Computed properties of TiWRuNi (P4mm)

This crystal was derived from TiWRuCu (P4mm; itself made from TiCu by substitution) by replacing Cu by Ni.

Structure relaxed by PBE in the program VASP. Relaxed separately: the machine-learned potential PET-OMat-S.

Computing times, on virtual CPUs of a shared server
Method | k-points | One run
PBE (VASP) | 12×12×6 | 64 s on 1 CPU
PET-OMat-S | n/a | under 1 s on 1 CPU
One run is the wall time to compute the 4-atom cell from scratch, at fixed geometry with those k-points, plus any analysis of its bands, orbitals and charges, which differs between methods.

The properties listed below are for a state with no moment on Ni. The plasma energy is the unscreened one, from the bands' slopes on the Fermi surface, which was sampled on a fine grid of its own, and not on the k-mesh. It is not the plasmon's energy, which is shifted by transitions between bands. Among metals that have been measured, Drude fits to optical data mostly come within 10% of such values for simple and noble metals. They are up to about 40% lower for transition metals and their compounds, and lower still for strongly correlated ones. The mean over directions is a root mean square. Spin-orbit coupling can matter with W: in tests on metals with 5d elements, it lowered the plasma energy by 5% typically and 17% at most. The product ρλ of resistivity and mean free path follows from the Fermi surface alone, which was sampled on a fine grid of its own, and not on the k-mesh. It assumes one mean free path λ for all electrons, and gives neither ρ nor λ by itself. The smaller it is, the less resistivity a thin film's or wire's surfaces add. As a guide to real films it is rough: among metals that have been measured, fits to resistivity against thickness match it for some, and are larger for most, at times tenfold. The mean over directions is a harmonic one. Spin-orbit coupling can matter with W: in tests on W and Pt, it raised ρλ by 10 to 25%.

The crystal is tetragonal (P4mm). Its primitive cell in fractional coordinates:
a, b, c = 3.139, 3.139, 5.82 Å; α, β, γ = 90°, 90°, 90°
Ti 0.5 0.5 0.6578
Ni 0 0 0.8538
Ru 0.5 0.5 0.1286
W 0 0 0.3599

At 0 K, PBE finds no imaginary vibration at the zone centre.

Method | Formation energy (eV/atom) | Volume per atom (Å³) | Drude plasma energy (mean over directions), in eV | Resistivity times mean free path, ρλ (mean over directions), in 10⁻¹⁶ Ω m²
PBE | −0.158 | 14.33 | 4.27 | 9.6
PET-OMat-S | −0.167 | 14.31 | n/a | n/a

It has no band gap in PBE.